PbGe4 (R-3m)

PbGe4 was derived from SnGe4 (R-3m; itself made from Ge by substitution) by replacing Sn by Pb.

We optimised the atoms and lattice with plane-wave r2SCAN in VASP, keeping the symmetry. For comparison we relaxed it with the machine-learned potential PET-OMAD-S.

Computing times, on virtual CPUs of a shared Intel Xeon server
Method | k-points | One run
r2SCAN (VASP) | 9×9×9 | 3.9 min on 12 CPUs
r2SCAN+rVV10 (VASP) | 9×9×9 | 22 min on 1 CPU
TASK (VASP) | 9×9×9 | 7.9 min on 8 CPUs
HSE06 (VASP) | 5×5×5 | 2.6 h on 16 CPUs
PET-OMAD-S | n/a | under 1 s on 1 CPU
One run is the wall time to compute the 10-atom cell from scratch, at fixed geometry with those k-points, plus any analysis of its bands, orbitals and charges, which differs between methods.

A machine-learned potential finds that this structure, once disturbed, distorts and gains at least 12 meV per atom. The density of states is a broadened average over interpolated bands, and can be 20% or more from the value at the Fermi level itself.

{"space_group": "R-3m (No. 166, hexagonal axes)", "abc_angstrom": [3.926, 3.926, 58.432], "angles": [90, 90, 120], "sites": [["Ge", "6c", 0, 0, 0.0886], ["Ge", "6c", 0, 0, 0.2601], ["Ge", "6c", 0, 0, 0.1307], ["Ge", "6c", 0, 0, 0.479], ["Pb", "6c", 0, 0, 0.3085]]}

Formation energy (eV/atom): r2SCAN gives 0.111, PET-OMAD-S gives 0.094
Volume per atom (Å³): r2SCAN gives 25.99, PET-OMAD-S gives 25.56
Density of states at E_F (states/eV per atom): r2SCAN gives 0.29

It has no band gap in r2SCAN, and the states at the Fermi level are mainly Ge p and Pb p.

At 0 K, PET-OMAD-S finds almost no stiffness against one strain. In r2SCAN it is unstable against its elements.